Computed properties of InGa3P3Sb (Pm)

The starting structure is that of GaP (F-43m), with 1/4 of the P replaced by Sb and 1/4 of the Ga replaced by In in one ordered arrangement.

The geometry is from r2SCAN (VASP, 450 eV cutoff) under symmetry constraints. Values from the hybrid HSE06 (VASP) and PBEsol (VASP) follow a separate relaxation.

Computing times, on virtual CPUs of a shared Intel Xeon server
Method | k-points | One run
r2SCAN (VASP) | 4×6×4 | not given
PBEsol (VASP) | 4×6×4 | not given
r2SCAN+D3(BJ) (GPAW) | 4×6×4 | 2.7 min on 4 CPUs
HSE06 (VASP) | 2×4×2 | not given
One run is the wall time to compute the 8-atom cell from scratch, at fixed geometry with those k-points, plus any analysis of its bands, orbitals and charges, which differs between methods. Semilocal runs correct the energies, forces and stresses of HSE06 (VASP) for a coarse k-mesh, and a single run's time leaves them out.

Spin-orbit coupling is left out of the properties listed below, though the crystal holds Sb. The formation energy's elemental references include orthorhombic P. The HSE06 k-mesh is coarse, which can put its gap about 0.05 eV off.

Band gap (eV): r2SCAN gives 0.20, HSE06 gives 0.61, PBEsol gives 0.00
Formation energy (eV/atom): r2SCAN gives −0.326, HSE06 gives −0.318, PBEsol gives −0.208
Volume per atom (Å³): r2SCAN gives 23.66, HSE06 gives 23.62, PBEsol gives 23.43
Bulk modulus (GPa): r2SCAN gives 70, PBEsol gives 68

The r2SCAN gap is so narrow that the bands may be crossed or inverted. The hybrid LC-ωPBE in the program VASP has no result, as it failed a test of convergence. The tight-binding model GFN1-xTB has no result, as it failed a test of convergence.

At 0 K, PBEsol finds no imaginary vibration at the zone centre.

The crystal is monoclinic (Pm). Its primitive cell in fractional coordinates:
a, b, c = 7.029, 4.059, 7.046 Å; α, β, γ = 90°, 109.64°, 90°
P 0.3782 0 0.1258
P 0.8655 0 0.6366
P 0.8711 0.5 0.111
Ga 0.9981 0 0.0006
Ga 0.5083 0.5 0.0189
Ga 0.5125 0 0.4853
In 0.9789 0.5 0.4926
Sb 0.3874 0.5 0.6292